Crystal record: Mn7InN2 (P4/mmm)

The starting structure is a calculated one, made by putting other elements into a structure from the Materials Project or the Crystallography Open Database and relaxing it with the learned potential PET-OMat.

The geometry is from PBEsol (GPAW, 850 eV cutoff) under symmetry constraints. Single-point runs followed with r2SCAN (VASP). Values from the machine-learned potential MACE-MPA-0 follow a separate relaxation.

Computing times, on virtual CPUs of a shared Intel Xeon server
Method | k-points | One run
PBEsol (GPAW) | 8×8×4 | 10 min on 8 CPUs
r2SCAN (VASP) | 8×8×4 | not given
MACE-MPA-0 | n/a | under 1 s on 1 CPU
PBEsol+DMFT (w2dynamics) | 12×12×6 | not given
One run is the wall time to compute the 10-atom cell from scratch, at fixed geometry with those k-points, plus any analysis of its bands, orbitals and charges, which differs between methods. DMFT's k-points and times are for primitive cells, which can have fewer atoms, and one run covers its bands and all the iterations of its loop.

The formation energy's elemental references include antiferromagnetic fcc Mn. The density of states is a broadened average over interpolated bands, and can be 20% or more from the value at the Fermi level itself. The spins were started parallel, and another order may lie lower.

The crystal is tetragonal (P4/mmm). Its primitive cell in fractional coordinates:
a, b, c = 3.742, 3.742, 7.675 Å; α, β, γ = 90°, 90°, 90°
N 0 0 0.2499
N 0 0 0.7501
Mn 0 0 0
Mn 0 0 0.5
Mn 0.5 0.5 0
Mn 0 0.5 0.2237
Mn 0 0.5 0.7763
Mn 0.5 0 0.2237
Mn 0.5 0 0.7763
In 0.5 0.5 0.5

Property | Method and value
Formation energy (eV/atom) | MACE-MPA-0 gives −0.210
Spin moment per atom (μB) | r2SCAN gives 2.01
Volume per atom (Å³) | MACE-MPA-0 gives 11.41
Bulk modulus (GPa) | MACE-MPA-0 gives 134
Density of states at E_F (states/eV per atom) | r2SCAN gives 0.52

The hybrid HSE06 in the program VASP has no result, as it failed a test of convergence. Dynamical mean-field theory (PBEsol+DMFT in w2dynamics; U = 6.8 eV and J = 0.76 eV on Mn d; a static U of 6 eV on N p) describes the paramagnet at 600 K. Such results depend on U and J, and some true Mott insulators stay metals. The paramagnet is a metal whose carriers scatter off the localised d electrons of Mn, so no mass enhancement is given. It has unscreened d moments of up to 2.2 μB.

At 0 K, MACE-MPA-0 finds no imaginary vibration in a supercell of 40 atoms.